Crystal record: Ta2Nb5V5 (P2/c)

Ta2Nb5V5 was modelled from TaV5 (P-3m1) by making a 2 + 2 superlattice of V and Nb (11-20) planes ({110} on the underlying cubic axes).

The geometry is from r2SCAN (VASP, 500 eV cutoff) under symmetry constraints. Values from PBEsol (GPAW) and the machine-learned potential PET-OMat-S follow a separate relaxation.

Computing times, on virtual CPUs of a shared Intel Xeon server
Method | k-points | One run
r2SCAN (VASP) | 6×4×4 | not given
PBEsol (GPAW) | 6×4×4 | 15 min on 8 CPUs
PET-OMat-S | n/a | under 1 s on 1 CPU
One run is the wall time to compute the 24-atom cell from scratch, at fixed geometry with those k-points, plus any analysis of its bands, orbitals and charges, which differs between methods.

The density of states is a broadened average over interpolated bands, and can be 20% or more from the value at the Fermi level itself.

Formation energy (eV/atom): r2SCAN gives 0.041, PBEsol gives 0.039, PET-OMat-S gives 0.049
Volume per atom (Å³): r2SCAN gives 16.12, PBEsol gives 15.73, PET-OMat-S gives 16.41
Bulk modulus (GPa): PET-OMat-S gives 171
Density of states within 0.4 eV of E_F (states/eV per atom): r2SCAN gives 1.32, PBEsol gives 1.37

It has no band gap in r2SCAN, and the states at the Fermi level are mainly V d and Nb d.

At 0 K, PET-OMat-S finds no imaginary vibration in a supercell of 48 atoms. In r2SCAN it is unstable against its elements.

data_Ta2Nb5V5
_symmetry_space_group_name_H-M 'P2/c'
_symmetry_Int_Tables_number 13
_cell_length_a 5.529
_cell_length_b 8.949
_cell_length_c 7.819
_cell_angle_alpha 90
_cell_angle_beta 90.76
_cell_angle_gamma 90
loop_
_atom_site_label
_atom_site_fract_x
_atom_site_fract_y
_atom_site_fract_z
Nb1 0.5 0.3583 0.25
V1 0.5 0.1074 0.75
Nb2 0.1718 0.6349 0.0832
V2 0.1793 0.1122 0.0808
Nb3 0.3304 0.6378 0.417
V3 0.6681 0.1081 0.0817
Ta1 0 0.3559 0.25
Ta2 0 0.1097 0.75